Relaxed structures: WMoS2Te2

Biaxial strain was applied to WMoS2Te2 in the (0001) plane. Positive strain is tensile. Indices refer to the conventional cell of the ordered crystal (P-6m2). The atoms and the rest of the lattice relaxed, so that the only stress is the imposed one.

WMoS2Te2 (P-6m2), relaxed in rVV10:
{"group": "P-6m2", "cell": {"a": 3.399, "c": 13.33}, "sites": [["Mo", "1b", 0, 0, 0.5], ["S", "2i", "2/3", "1/3", 0.386], ["Te", "2g", 0, 0, 0.1438], ["W", "1e", "2/3", "1/3", 0]]}

WMoS2Te2 (P-6m2), -1.6% biaxial strain in the (0001) plane, relaxed in rVV10:
{"group": "P-6m2", "cell": {"a": 3.344, "c": 13.442}, "sites": [["Mo", "1b", 0, 0, 0.5], ["S", "2i", "2/3", "1/3", 0.3858], ["Te", "2g", 0, 0, 0.1444], ["W", "1e", "2/3", "1/3", 0]]}

WMoS2Te2 (P-6m2), -0.8% biaxial strain in the (0001) plane, relaxed in rVV10:
{"group": "P-6m2", "cell": {"a": 3.371, "c": 13.387}, "sites": [["Mo", "1b", 0, 0, 0.5], ["S", "2i", "2/3", "1/3", 0.3859], ["Te", "2g", 0, 0, 0.1441], ["W", "1e", "2/3", "1/3", 0]]}

WMoS2Te2 (P-6m2), +0.8% biaxial strain in the (0001) plane, relaxed in rVV10:
{"group": "P-6m2", "cell": {"a": 3.426, "c": 13.275}, "sites": [["Mo", "1b", 0, 0, 0.5], ["S", "2i", "2/3", "1/3", 0.3861], ["Te", "2g", 0, 0, 0.1434], ["W", "1e", "2/3", "1/3", 0]]}

WMoS2Te2 (P-6m2), +1.6% biaxial strain in the (0001) plane, relaxed in rVV10:
{"group": "P-6m2", "cell": {"a": 3.453, "c": 13.222}, "sites": [["Mo", "1b", 0, 0, 0.5], ["S", "2i", "2/3", "1/3", 0.3861], ["Te", "2g", 0, 0, 0.1431], ["W", "1e", "2/3", "1/3", 0]]}

WMoS2Te2 (P-6m2), +1.6% biaxial strain in the (0001) plane, other dimensions held, relaxed in rVV10:
{"group": "P-6m2", "cell": {"a": 3.453, "c": 13.33}, "sites": [["Mo", "1b", 0, 0, 0.5], ["S", "2i", "2/3", "1/3", 0.387], ["Te", "2g", 0, 0, 0.142], ["W", "1e", "2/3", "1/3", 0]]}
